Crystal record: ReW3Se4Te4 (P3m1)

ReW3Se4Te4 was built from TaW3Se4Te4 (P3m1; itself made from WSe2 by substitution) by replacing Ta by Re.

Method
The geometry is from r2SCAN+rVV10 (our DFT code, 500 eV cutoff) under symmetry constraints. Single-point runs followed with optB86b-vdW (VASP). Values from rVV10 (our DFT code) follow a separate relaxation.

Computing times, on virtual CPUs of a shared Intel Xeon (Granite Rapids) server
Method | k-points | One run
r2SCAN+rVV10 (our DFT code) | 10×10×1 | 98 s on 12 CPUs
r2SCAN+rVV10 (VASP) | 10×10×1 | not given
rVV10 (our DFT code) | 10×10×1 | 81 s on 4 CPUs
optB86b-vdW (VASP) | 10×10×1 | not given
r2SCAN (VASP) | 10×10×1 | not given
One run is the wall time to compute the 12-atom cell from scratch, at fixed geometry with those k-points, plus any analysis of its bands, orbitals and charges, which differs between methods.

A machine-learned potential finds that this structure, once disturbed, distorts and gains at least 26 meV per atom. r2SCAN+rVV10 tends to overstate a metal's moments. The density of states is a broadened average over interpolated bands, and can be 20% or more from the value at the Fermi level itself. Bulk ReW3Se4Te4 was computed with parallel spins. At its relaxed geometry under rVV10, one antiparallel start ends within 15 meV per magnetic atom, so the true order is left open. That test may not hold for r2SCAN+rVV10, which finds much larger moments.

Properties
Formation energy (eV/atom): r2SCAN+rVV10 gives −0.223, rVV10 gives −0.098
Spin moment per atom (μB): r2SCAN+rVV10 gives 0.08, rVV10 gives 0.06, optB86b-vdW gives 0.05
Volume per atom (Å³): r2SCAN+rVV10 gives 23.14, rVV10 gives 23.94
Density of states within 0.4 eV of E_F (states/eV per atom): r2SCAN+rVV10 gives 0.17, rVV10 gives 0.30, optB86b-vdW gives 0.30

It has no band gap in r2SCAN+rVV10, and the states at the Fermi level are mainly Re d.

Structure
The crystal is trigonal (P3m1). Its primitive cell in fractional coordinates:
a, b, c = 3.428, 3.428, 27.285 Å; α, β, γ = 90°, 90°, 120°
Se 0 0 0.8074
Se 0.6667 0.3333 0.6905
Se 0 0 0.3087
Se 0.6667 0.3333 0.1914
Te 0.6667 0.3333 0.5667
Te 0 0 0.9343
Te 0.6667 0.3333 0.0646
Te 0 0 0.4356
Re 0 0 0.6341
W 0.6667 0.3333 0.8664
W 0 0 0.1325
W 0.6667 0.3333 0.3677